Computed properties of InAl5As6 (Pm)

This crystal was modelled from InAl5Sb6 (Pm; itself made from AlSb by substitution) by replacing Sb by As.

The geometry is from r2SCAN (VASP, 450 eV cutoff) under symmetry constraints. Single-point runs followed with the hybrid HSE06@PBE (GPAW). Values from PBEsol (VASP) follow a separate relaxation.

Computing times, on virtual CPUs of a shared Intel Xeon server
Method | k-points | One run
r2SCAN (VASP) | 3×6×2 | not given
PBEsol (VASP) | 3×6×2 | not given
TPSS (VASP) | 3×6×2 | not given
HSE06@PBE (GPAW) | 2×3×1 | 44 s on 2 CPUs
One run is the wall time to compute the 12-atom cell from scratch, at fixed geometry with those k-points, plus any analysis of its bands, orbitals and charges, which differs between methods.

Method | Band gap (eV) | Formation energy (eV/atom) | Volume per atom (Å³) | Harmonic-mean hole mass (m_e)
r2SCAN | 1.65 | −0.581 | 23.70 | n/a
HSE06@PBE | 1.96 | n/a | n/a | n/a
PBEsol | 1.22 | −0.385 | 23.71 | 0.22

In r2SCAN the gap is nearly direct; the valence edge is mainly As p; the conduction edge is mainly Al p and As s.

At 0 K, the machine-learned potential PET-MAD-S 1.6 finds no imaginary vibration in a supercell of 24 atoms.

Monoclinic, Pm (No. 6), with a = 7.035 Å, b = 4.063 Å, c = 9.950 Å, β = 90.0°
Al 1b (0.500, 1/2, 0.000), 1a (0.664, 0, 0.333), 1b (0.830, 1/2, 0.660), 1b (0.169, 1/2, 0.340), 1a (0.336, 0, 0.667)
In 1a (0.999, 0, 0.999)
As 1b (0.182, 1/2, 0.094), 1a (0.651, 0, 0.087), 1b (0.832, 1/2, 0.412), 1a (0.999, 0, 0.735), 1a (0.335, 0, 0.421), 1b (0.501, 1/2, 0.751)

Al has 4 As at 2.43 to 2.49 Å; In has 4 As at 2.59 to 2.62 Å.